Relaxed structures: Ta2N

In Ta2N, every Ta atom was replaced by V or Nb. Each began in the structure of Ta2N, and the atoms and the lattice relaxed within its symmetry.

V2N (P-31m), held on the lattice of Ta2N, relaxed in PBEsol (Quantum ESPRESSO):
{"group": "P-31m", "cell": {"a": 5.262, "c": 4.913}, "sites": [["N", "1a", 0, 0, 0], ["N", "2d", "1/3", "2/3", 0.5], ["V", "6k", 0, 0.3243, 0.7328]]}
